Relaxed structures: SrMgH4

In SrMgH4, one Sr atom in 8 was replaced by Sc, Ba or La. All runs used one cell of 48 atoms, in which the atoms and the lattice relaxed.

SrMgH4 (Cmc21), relaxed in PBEsol (our DFT code):
{"group": "Cmc2_1", "cell": {"a": 3.936, "b": 13.266, "c": 5.534}, "sites": [["H", "4a", 0, 0.0718, 0.0788], ["H", "4a", 0, 0.2984, 0.7495], ["H", "4a", 0, 0.3319, 0.2654], ["H", "4a", 0, 0.4582, 0.8905], ["Mg", "4a", 0, 0.4152, 0.5435], ["Sr", "4a", 0, 0.1506, 0.499]]}

Sc substituting for Sr in SrMgH4 (Cmc21), 1 in 8, spin-polarized, relaxed in PBEsol (our DFT code) (doubtful: the result may have an error that comes from the set-up or the analysis):
48
Lattice="-1.8794 6.6648 -5.605 1.9692 -6.5054 -5.4419 -5.799 -6.592 0.1451" pbc="T T T"
H -5.793 -5.673 -10.28
H -3.866 -3.803 -9.644
H -1.923 -2.141 -9.575
H -3.761 -5.957 -8.853
H -1.871 0.691 -8.8
Sr -1.85 -4.477 -8.268
Sr -5.722 -4.543 -8.098
Mg -1.897 -0.99 -8.059
Mg -3.782 -7.609 -7.962
H 0.068 -0.957 -8.048
H -3.867 -0.584 -7.72
H -3.873 -9.304 -6.993
H -5.618 -2.543 -6.862
H -1.983 -2.51 -6.94
H -3.682 -4.341 -6.692
H -1.852 2.364 -6.717
H -0.202 -4.298 -6.587
H -3.969 -7.097 -6.051
H -1.651 -0.407 -6.119
H 0.051 -7.114 -5.982
H -5.786 -0.503 -6.035
Sr 0.034 -2.115 -5.585
Sr -1.928 -8.513 -5.483
Sr -3.792 -1.855 -5.469
Sr -1.875 4.639 -5.536
Mg -5.949 1.196 -5.337
Mg -0.009 -5.462 -5.15
Mg -3.796 -5.42 -5.159
Mg -1.746 1.218 -5.207
H -3.761 1.05 -5.14
H -5.668 -4.934 -4.96
H -1.97 -5.893 -4.733
H -1.874 -2.047 -4.059
H -3.822 -8.662 -3.963
H -0.005 -3.913 -3.995
H -5.625 -2.386 -3.972
H -1.679 2.788 -3.961
H -3.792 -3.844 -3.938
H -1.43 0.727 -3.265
H -4.27 -5.896 -3.236
Sc -5.561 -4.242 -3.021
Sr -1.92 -4.643 -2.538
Mg -1.813 -1.034 -2.471
Mg -3.936 -7.649 -2.38
H -3.785 -0.668 -2.283
H 0.028 -1.338 -2.233
H -4.159 -4.396 -1.382
H -1.978 -2.645 -1.328

Ba substituting for Sr in SrMgH4 (Cmc21), 1 in 8, relaxed in PBEsol (our DFT code):
48
Lattice="-1.9856 6.6303 -5.4791 1.9857 -6.7004 -5.5641 -5.9566 -6.6652 -0.0424" pbc="T T T"
H -3.945 -4.03 -9.659
H -1.96 -2.286 -9.592
H -3.992 -6.174 -8.927
H -1.96 0.495 -8.887
Sr -5.953 -4.692 -8.315
Sr -1.999 -4.693 -8.305
Mg -3.981 -7.855 -8.07
Mg -1.974 -1.19 -8.042
H -3.959 -1.069 -7.882
H -0.001 -1.028 -7.833
H -3.98 -9.363 -6.873
H -3.974 -4.461 -6.865
H -5.953 -2.734 -6.898
H -2.001 -2.726 -6.895
H -0.111 -4.391 -6.787
H -1.986 2.203 -6.821
H -3.947 -7.247 -6.17
H 0.056 -7.197 -6.221
H -6.005 -0.537 -6.185
H -2.015 -0.591 -6.136
Sr -1.972 -8.696 -5.557
Sr -3.975 -2.04 -5.533
Sr -0.011 -2.02 -5.497
Sr -1.984 4.606 -5.519
H -3.967 -12.242 -5.252
Mg -3.957 -5.57 -5.331
Mg -0.023 -5.536 -5.296
Mg -5.928 1.123 -5.253
Mg -2.005 1.088 -5.288
H -5.962 -5.775 -5.18
H -1.976 -5.745 -5.129
H -3.979 0.908 -5.087
H -3.942 -4.027 -4.196
H -2.028 2.637 -4.158
H -3.953 -8.973 -4.113
H -0.014 -3.992 -4.13
H -2.014 -2.302 -4.07
H -5.972 -2.248 -4.061
H -3.898 -6.172 -3.435
H -2.063 0.492 -3.389
Sr -1.973 -4.664 -2.792
Ba -5.959 -4.767 -2.684
Mg -3.946 -7.846 -2.594
Mg -2.013 -1.18 -2.545
H 0.001 -1.046 -2.438
H -3.984 -1.044 -2.341
H -1.968 -2.689 -1.376
H -3.858 -4.355 -1.266

Ba substituting for Sr in SrMgH4 (Cmc21), 1 in 8, relaxed in r2SCAN (VASP):
48
Lattice="-1.9934 6.7394 -5.5331 1.9935 -6.8053 -5.6124 -5.9801 -6.7723 -0.0396" pbc="T T T"
H -3.957 -4.113 -9.765
H -1.97 -2.277 -9.657
H -4.008 -6.311 -9.03
H -1.968 0.464 -8.993
Sr -5.976 -4.76 -8.382
Sr -2.007 -4.762 -8.368
Mg -3.997 -7.968 -8.13
Mg -1.983 -1.197 -8.104
H -3.976 -1.09 -7.958
H -0.001 -1.056 -7.918
H -3.997 -9.486 -6.957
H -5.974 -2.75 -6.979
H -2.009 -2.743 -6.982
H -3.99 -4.572 -6.9
H -1.993 2.201 -6.858
H -0.114 -4.5 -6.82
H 0.06 -7.266 -6.298
H -6.034 -0.499 -6.263
H -3.962 -7.316 -6.249
H -2.021 -0.555 -6.216
Sr -1.983 -8.837 -5.597
Sr -3.988 -2.073 -5.573
Sr -1.992 4.678 -5.561
Sr -0.011 -2.051 -5.539
Mg -3.971 -5.666 -5.363
H -3.982 -12.43 -5.29
Mg -0.024 -5.631 -5.327
Mg -5.95 1.135 -5.288
Mg -2.015 1.099 -5.323
H -5.986 -5.854 -5.227
H -1.982 -5.823 -5.185
H -3.996 0.935 -5.146
H -3.952 -4.111 -4.255
H -0.015 -4.076 -4.186
H -2.042 2.66 -4.219
H -3.967 -9.076 -4.118
H -2.022 -2.296 -4.08
H -5.994 -2.242 -4.075
H -3.917 -6.313 -3.484
H -2.068 0.458 -3.441
Sr -1.981 -4.733 -2.806
Ba -5.982 -4.842 -2.696
Mg -3.961 -7.961 -2.598
Mg -2.02 -1.189 -2.554
H 0.002 -1.074 -2.468
H -3.999 -1.069 -2.368
H -1.975 -2.706 -1.408
H -3.87 -4.466 -1.248

Ba substituting for Sr in SrMgH4 (Cmc21), 1 in 8, relaxed in HSE06 (our DFT code):
48
Lattice="-1.9887 6.7598 -5.5589 1.9888 -6.8247 -5.6372 -5.9659 -6.7922 -0.0391" pbc="T T T"
H -3.947 -4.12 -9.823
H -1.963 -2.272 -9.708
H -4.005 -6.313 -9.058
H -1.958 0.482 -9.023
Sr -5.961 -4.758 -8.443
Sr -2.004 -4.764 -8.424
Mg -3.989 -7.983 -8.167
Mg -1.977 -1.192 -8.143
H -3.965 -1.087 -7.97
H -0.001 -1.053 -7.927
H -3.988 -9.517 -6.997
H -5.961 -2.76 -7.025
H -2.004 -2.753 -7.024
H -3.984 -4.601 -6.941
H -0.12 -4.531 -6.863
H -1.986 2.193 -6.899
H -3.952 -7.353 -6.26
H 0.057 -7.308 -6.305
H -6.017 -0.521 -6.272
H -2.018 -0.572 -6.228
Sr -1.977 -8.873 -5.638
Sr -3.979 -2.089 -5.614
Sr -0.011 -2.063 -5.579
Sr -1.987 4.678 -5.605
Mg -3.963 -5.69 -5.388
Mg -0.026 -5.655 -5.357
H -3.973 -12.455 -5.308
Mg -5.933 1.13 -5.317
Mg -2.009 1.094 -5.347
H -5.971 -5.887 -5.217
H -1.979 -5.846 -5.18
H -3.986 0.931 -5.14
H -3.945 -4.121 -4.286
H -0.016 -4.082 -4.219
H -2.034 2.669 -4.25
H -3.957 -9.088 -4.144
H -2.018 -2.286 -4.106
H -5.981 -2.237 -4.1
H -3.905 -6.311 -3.479
H -2.065 0.48 -3.436
Sr -1.974 -4.734 -2.838
Ba -5.968 -4.849 -2.718
Mg -3.95 -7.975 -2.61
Mg -2.017 -1.182 -2.566
H 0.002 -1.061 -2.453
H -3.991 -1.066 -2.354
H -1.97 -2.717 -1.428
H -3.853 -4.495 -1.264

La substituting for Sr in SrMgH4 (Cmc21), 1 in 8, relaxed in PBEsol (our DFT code):
48
Lattice="-1.9502 6.5444 -5.6051 1.9517 -6.5518 -5.6156 -5.8485 -6.5468 -0.0042" pbc="T T T"
H -5.846 -5.836 -10.65
H -3.922 -3.923 -9.883
H -1.95 -2.225 -9.719
H -3.878 -6.007 -9.057
H -1.963 0.558 -9.04
Sr -5.854 -4.57 -8.476
Sr -1.968 -4.585 -8.463
Mg -3.894 -7.645 -8.173
Mg -1.949 -1.098 -8.181
H -3.915 -0.818 -7.919
H 0.004 -0.84 -7.913
H -1.963 -2.656 -7.053
H -5.886 -2.624 -7.07
H -3.887 -9.254 -7.043
H 0.054 -4.381 -6.996
H -3.918 -4.363 -6.926
H -1.93 2.183 -6.93
H -3.909 -7.145 -6.234
H -0.012 -7.14 -6.211
H -5.82 -0.596 -6.177
H -1.957 -0.582 -6.229
Sr -3.913 -2.005 -5.658
Sr -0.004 -1.982 -5.659
Sr -1.942 -8.516 -5.647
Sr -1.938 4.587 -5.618
Mg -3.903 -5.482 -5.397
Mg 0.043 -5.477 -5.399
Mg -5.888 1.084 -5.392
Mg -1.946 1.08 -5.4
H -3.897 0.928 -5.154
H -1.955 -5.679 -5.15
H -5.845 -5.83 -4.971
H 0.006 -3.924 -4.286
H -3.947 -3.937 -4.226
H -1.885 2.618 -4.216
H -3.915 -8.682 -4.131
H -1.946 -2.155 -4.111
H -5.834 -2.344 -4.04
H -3.942 -5.906 -3.387
H -1.904 0.63 -3.395
La -5.844 -4.562 -2.901
Sr -1.92 -4.581 -2.843
Mg -3.916 -7.604 -2.563
Mg -1.936 -1.064 -2.552
H -3.889 -0.799 -2.291
H 0.003 -0.607 -2.238
H -1.913 -2.633 -1.452
H -3.944 -4.365 -1.382

La substituting for Sr in SrMgH4 (Cmc21), 1 in 8, relaxed in r2SCAN (VASP):
48
Lattice="-1.9634 6.6623 -5.6115 1.9663 -6.665 -5.617 -5.8994 -6.6651 -0.0007" pbc="T T T"
H -5.896 -5.873 -10.697
H -3.964 -4.009 -9.876
H -1.963 -2.244 -9.698
H -3.901 -6.169 -9.077
H -1.988 0.517 -9.063
Sr -5.904 -4.651 -8.454
Sr -1.983 -4.66 -8.44
Mg -3.924 -7.786 -8.156
Mg -1.969 -1.123 -8.168
H -3.945 -0.914 -7.972
H 0.005 -0.919 -7.96
H -5.933 -2.652 -7.075
H -3.933 -9.397 -7.039
H 0.061 -4.479 -6.975
H -1.973 -2.681 -7.049
H -3.955 -4.459 -6.902
H -1.938 2.201 -6.91
H -3.93 -7.213 -6.254
H -0.024 -7.209 -6.232
H -5.86 -0.551 -6.202
H -1.984 -0.534 -6.249
Sr -1.959 -8.688 -5.631
Sr -3.947 -2.057 -5.64
Sr -0.001 -2.007 -5.633
Sr -1.949 4.671 -5.604
Mg -3.93 -5.568 -5.378
Mg 0.037 -5.561 -5.383
Mg -5.934 1.11 -5.376
Mg -1.969 1.111 -5.384
H -1.972 -5.681 -5.198
H -3.932 1.042 -5.206
H -5.893 -5.859 -5.033
H 0.013 -4.005 -4.281
H -3.976 -4.019 -4.222
H -1.902 2.653 -4.219
H -3.946 -8.808 -4.111
H -1.961 -2.18 -4.086
H -5.885 -2.363 -4.016
H -3.971 -6.062 -3.4
H -1.933 0.585 -3.419
La -5.891 -4.621 -2.899
Sr -1.938 -4.656 -2.814
Mg -3.943 -7.748 -2.547
Mg -1.959 -1.092 -2.537
H -3.923 -0.898 -2.342
H 0.002 -0.74 -2.308
H -1.927 -2.663 -1.445
H -3.988 -4.453 -1.349

La substituting for Sr in SrMgH4 (Cmc21), 1 in 8, relaxed in HSE06 (our DFT code):
48
Lattice="-1.9631 6.663 -5.6324 1.9644 -6.6677 -5.6397 -5.8905 -6.6651 -0.0027" pbc="T T T"
H -5.889 -5.926 -10.69
H -3.968 -4.011 -9.927
H -1.964 -2.239 -9.744
H -3.89 -6.159 -9.102
H -1.993 0.53 -9.087
Sr -5.898 -4.658 -8.494
Sr -1.982 -4.658 -8.489
Mg -3.92 -7.784 -8.19
Mg -1.967 -1.119 -8.203
H -3.943 -0.906 -7.982
H 0.003 -0.898 -7.965
H -3.926 -9.405 -7.07
H -5.93 -2.656 -7.114
H -1.974 -2.687 -7.087
H 0.058 -4.483 -7.02
H -3.951 -4.468 -6.938
H -1.937 2.19 -6.947
H -3.921 -7.228 -6.272
H -1.986 -0.549 -6.261
H -0.022 -7.226 -6.246
H -5.852 -0.568 -6.212
Sr -1.956 -8.697 -5.667
Sr -3.943 -2.062 -5.676
Sr -0.001 -2.015 -5.667
Sr -1.95 4.67 -5.634
Mg -3.922 -5.575 -5.404
Mg 0.049 -5.567 -5.412
Mg -5.938 1.106 -5.404
Mg -1.969 1.107 -5.41
H -1.965 -5.685 -5.204
H -3.932 1.038 -5.21
H -5.885 -5.88 -5.035
H 0.022 -4.006 -4.309
H -3.973 -4.016 -4.249
H -1.899 2.66 -4.245
H -3.941 -8.793 -4.14
H -1.957 -2.171 -4.112
H -5.878 -2.364 -4.034
H -3.962 -6.045 -3.405
H -1.931 0.602 -3.424
La -5.885 -4.613 -2.922
Sr -1.932 -4.653 -2.842
Mg -3.938 -7.743 -2.563
Mg -1.954 -1.085 -2.551
H -3.915 -0.888 -2.328
H 0.003 -0.709 -2.3
H -1.917 -2.666 -1.463
H -3.98 -4.456 -1.371
